RbAuIBr2 (P-1)

This crystal was modelled from RbAuI3 (C2/m) by replacing 66.7% of the I by Br in an ordered pattern.

PBEsol: plane-wave DFT (our DFT code), gave the structure
HSEsol: hybrid DFT (VASP), at the PBEsol geometry

Computing times, on virtual CPUs of a shared Intel Xeon (Granite Rapids) server
Method | k-points | One run
PBEsol (our DFT code) | 4×4×4 | 2.3 min on 1 CPU
MS2 (VASP) | 4×4×4 | not given
HSEsol (VASP) | 2×2×2 | not given
One run is the wall time to compute the 10-atom cell from scratch, at fixed geometry with those k-points, plus any analysis of its bands, orbitals and charges, which differs between methods.

Spin-orbit coupling is left out of the properties listed below, though the crystal holds I. The formation energy's elemental references include the Br2 molecule and the I2 molecule.

{"space_group": "P-1 (No. 2)", "abc_angstrom": [7.364, 7.64, 8.145], "angles": [65.74, 63.19, 61.3], "sites": [["Rb", "2i", 0.2447, 0.2949, 0.2332], ["Br", "2i", 0.2659, 0.2987, 0.6495], ["Br", "2i", 0.7883, 0.2702, 0.177], ["I", "2i", 0.263, 0.7989, 0.2173], ["Au", "1a", 0, 0, 0], ["Au", "1h", 0.5, 0.5, 0.5]]}

Rb has 5 Br at 3.48 to 3.74 and 3 I at 3.78 to 3.86 Å; Au has 4 Br at 2.44 to 3.33 and 2 I at 2.69 to 3.01 Å.

Property | Method and value
Band gap (eV) | PBEsol gives 0.21, HSEsol gives 0.52
Formation energy (eV/atom) | PBEsol gives −0.936
Volume per atom (Å³) | PBEsol gives 34.75
Bulk modulus (GPa) | PBEsol gives 14
Shear modulus (GPa) | PBEsol gives 5
Debye temperature from elasticity (K) | PBEsol gives 99

The machine-learned potential SevenNet-0+D3(BJ) has no result, as it relaxes the crystal to another structure.

At 0 K, PBEsol finds no imaginary vibration at the zone centre.